RbSrCl2Br (P4/mbm)

The starting structure is a calculated one, made by putting other elements into a structure from the Materials Project or the Crystallography Open Database and relaxing it with the learned potential PET-OMat.

VASP relaxed the cell in HSE06, with PBE PAW potentials (Cl, Br, Rb_sv, Sr_sv), a 450 eV cutoff, Gaussian smearing of 0.02 eV, 25% exact exchange screened at 0.2 1/Å, Pulay mixing, and energies, forces and stresses corrected to twice the k-points along each axis by r2SCAN's change. That geometry also served for G0W0@r2SCAN (VASP). A copy was also relaxed with r2SCAN (VASP).

Computing times, on virtual CPUs of a shared Intel Xeon server
Method | k-points | One run
HSE06 (VASP) | 2×2×3 | 7.4 min on 2 CPUs
r2SCAN (VASP) | 4×4×5 | 2.6 min on 2 CPUs
SCAN (VASP) | 4×4×5 | 6.4 min on 2 CPUs
MVS (VASP) | 4×4×5 | 5.3 min on 1 CPU
sX-LDA (VASP) | 2×2×3 | 5.2 min on 8 CPUs
G0W0@r2SCAN (VASP) | 3×3×3 | 7.6 min on 16 CPUs
evGW0@r2SCAN (VASP) | 3×3×3 | 18 min on 16 CPUs
One run is the wall time to compute the 10-atom cell from scratch, at fixed geometry with those k-points, plus any analysis of its bands, orbitals and charges, which differs between methods. Semilocal runs correct the energies, forces and stresses of HSE06 (VASP) and sX-LDA (VASP) for a coarse k-mesh, and a single run's time leaves them out.

The G0W0@r2SCAN gap is rough, as its basis and k-mesh aren't fully converged. The formation energy's elemental references include the Br2 molecule. The HSE06 k-mesh is coarse, which can put its gap about 0.05 eV off.

The crystal is tetragonal (P4/mbm). Its primitive cell in POSCAR format:
RbSrCl2Br
1.0
7.7271 0 0
0 7.7271 0
0 0 6.0388
Cl Br Rb Sr
4 2 2 2
Direct
0.1706 0.6706 0
0.8294 0.3294 0
0.3294 0.1706 0
0.6706 0.8294 0
0 0 0.5
0.5 0.5 0.5
0 0.5 0.5
0.5 0 0.5
0 0 0
0.5 0.5 0

Band gap (eV): HSE06 gives 5.90, G0W0@r2SCAN gives 7.24, r2SCAN gives 5.37
Formation energy (eV/atom): HSE06 gives −2.337, r2SCAN gives −2.504
Volume per atom (Å³): HSE06 gives 36.06, r2SCAN gives 35.45
Harmonic-mean electron mass (m_e): r2SCAN gives 0.412

The self-consistent evGW0@r2SCAN in the program VASP gives a band gap of 7.57 eV.

At 0 K, PBEsol in the program VASP finds a vibration that is very soft or unstable.